Relaxed structures: Sn2GeSiO8

In Sn2GeSiO8, every Ge atom was replaced by Hf or Pb. Each began in the structure of Sn2GeSiO8, and the atoms and the lattice relaxed within its symmetry.

Sn2GeSiO8 (Cmmm), relaxed in r2SCAN:
{"group": "Cmmm", "cell": {"a": 6.34, "b": 6.475, "c": 5.992}, "sites": [["Ge", "2b", 0, 0.5, 0], ["O", "4g", 0.2084, 0, 0], ["O", "4h", 0.2191, 0, 0.5], ["O", "8n", 0, 0.3198, 0.2616], ["Si", "2c", 0, 0.5, 0.5], ["Sn", "4k", 0, 0, 0.2544]]}

Sn2GeSiO8 (Cmmm), relaxed in r2SCAN+rVV10:
{"group": "Cmmm", "cell": {"a": 6.324, "b": 6.456, "c": 5.987}, "sites": [["Ge", "2b", 0, 0.5, 0], ["O", "4g", 0.2086, 0, 0], ["O", "4h", 0.2193, 0, 0.5], ["O", "8n", 0, 0.3196, 0.2616], ["Si", "2c", 0, 0.5, 0.5], ["Sn", "4k", 0, 0, 0.2544]]}

Sn2HfSiO8 (Cmmm), relaxed in r2SCAN:
{"group": "Cmmm", "cell": {"a": 6.521, "b": 6.581, "c": 6.172}, "sites": [["Hf", "2b", 0, 0.5, 0], ["O", "4i", 0, 0.1904, 0], ["O", "4j", 0, 0.2188, 0.5], ["O", "8o", 0.1834, 0.5, 0.2794], ["Si", "2c", 0, 0.5, 0.5], ["Sn", "4k", 0, 0, 0.2619]]}

Sn2HfSiO8 (Cmmm), relaxed in r2SCAN+rVV10:
{"group": "Cmmm", "cell": {"a": 6.501, "b": 6.563, "c": 6.167}, "sites": [["Hf", "2b", 0, 0.5, 0], ["O", "4i", 0, 0.1904, 0], ["O", "4j", 0, 0.2191, 0.5], ["O", "8o", 0.1836, 0.5, 0.2793], ["Si", "2c", 0, 0.5, 0.5], ["Sn", "4k", 0, 0, 0.262]]}

Sn2PbSiO8 (Cmmm), relaxed in PBEsol:
{"group": "Cmmm", "cell": {"a": 6.566, "b": 6.617, "c": 6.295}, "sites": [["O", "4i", 0, 0.1831, 0], ["O", "4j", 0, 0.2175, 0.5], ["O", "8o", 0.1854, 0.5, 0.2879], ["Pb", "2b", 0, 0.5, 0], ["Si", "2c", 0, 0.5, 0.5], ["Sn", "4k", 0, 0, 0.2649]]}

Sn2PbSiO8 (Cmmm), relaxed in r2SCAN+rVV10:
{"group": "Cmmm", "cell": {"a": 6.529, "b": 6.579, "c": 6.274}, "sites": [["O", "4i", 0, 0.1835, 0], ["O", "4j", 0, 0.218, 0.5], ["O", "8o", 0.186, 0.5, 0.2877], ["Pb", "2b", 0, 0.5, 0], ["Si", "2c", 0, 0.5, 0.5], ["Sn", "4k", 0, 0, 0.2649]]}

Sn2HfSiO8 (Cmmm), held on the lattice of Sn2GeSiO8, relaxed in r2SCAN:
{"group": "Cmmm", "cell": {"a": 6.34, "b": 6.475, "c": 5.992}, "sites": [["Hf", "2b", 0, 0.5, 0], ["O", "4g", 0.1901, 0, 0], ["O", "4h", 0.2216, 0, 0.5], ["O", "8n", 0, 0.3141, 0.2792], ["Si", "2c", 0, 0.5, 0.5], ["Sn", "4k", 0, 0, 0.2621]]}

Sn2HfSiO8 (Cmmm), held on the lattice of Sn2GeSiO8, relaxed in PBEsol:
{"group": "Cmmm", "cell": {"a": 6.361, "b": 6.488, "c": 6.013}, "sites": [["Hf", "2b", 0, 0.5, 0], ["O", "4g", 0.1905, 0, 0], ["O", "4h", 0.2215, 0, 0.5], ["O", "8n", 0, 0.3148, 0.2786], ["Si", "2c", 0, 0.5, 0.5], ["Sn", "4k", 0, 0, 0.2618]]}

Sn2HfSiO8 (Cmmm), held on the lattice of Sn2GeSiO8, relaxed in r2SCAN+rVV10:
{"group": "Cmmm", "cell": {"a": 6.324, "b": 6.457, "c": 5.986}, "sites": [["Hf", "2b", 0, 0.5, 0], ["O", "4g", 0.1901, 0, 0], ["O", "4h", 0.2218, 0, 0.5], ["O", "8n", 0, 0.3139, 0.2792], ["Si", "2c", 0, 0.5, 0.5], ["Sn", "4k", 0, 0, 0.2621]]}
